Relaxed structures: NaAgF6

In NaAgF6, every F atom was replaced by Cl or Br. Each began in the structure of NaAgF6, and the atoms and the lattice relaxed within its symmetry.

NaAgF6 (R-3), relaxed in PBEsol:
{"group": "R-3", "cell": {"a": 5.261, "c": 14.617}, "sites": [["Ag", "3b", 0, 0, 0.5], ["F", "18f", 0.0168, 0.7164, 0.4247], ["Na", "3a", 0, 0, 0]]}

NaAgF6 (R-3), relaxed in r2SCAN+SOC:
{"group": "R-3", "cell": {"a": 5.125, "c": 14.633}, "sites": [["Ag", "3b", 0, 0, 0.5], ["F", "18f", 0.0219, 0.3099, 0.4246], ["Na", "3a", 0, 0, 0]]}

NaAgCl6 (R-3), unstable to distortion according to a learned potential, relaxed in PBEsol:
{"group": "R-3", "cell": {"a": 6.049, "c": 18.18}, "sites": [["Ag", "3b", 0, 0, 0.5], ["Cl", "18f", 0.0163, 0.4051, 0.9079], ["Na", "3a", 0, 0, 0]]}

NaAgBr6 (R-3), unstable to distortion according to a learned potential, relaxed in PBEsol:
{"group": "R-3", "cell": {"a": 6.279, "c": 20.006}, "sites": [["Ag", "3b", 0, 0, 0.5], ["Br", "18f", 0.0262, 0.6224, 0.9084], ["Na", "3a", 0, 0, 0]]}

NaAgBr6 (R-3), unstable to distortion according to a learned potential, relaxed in r2SCAN+SOC:
{"group": "R-3", "cell": {"a": 6.368, "c": 20.125}, "sites": [["Ag", "3b", 0, 0, 0.5], ["Br", "18f", 0.0201, 0.3942, 0.909], ["Na", "3a", 0, 0, 0]]}
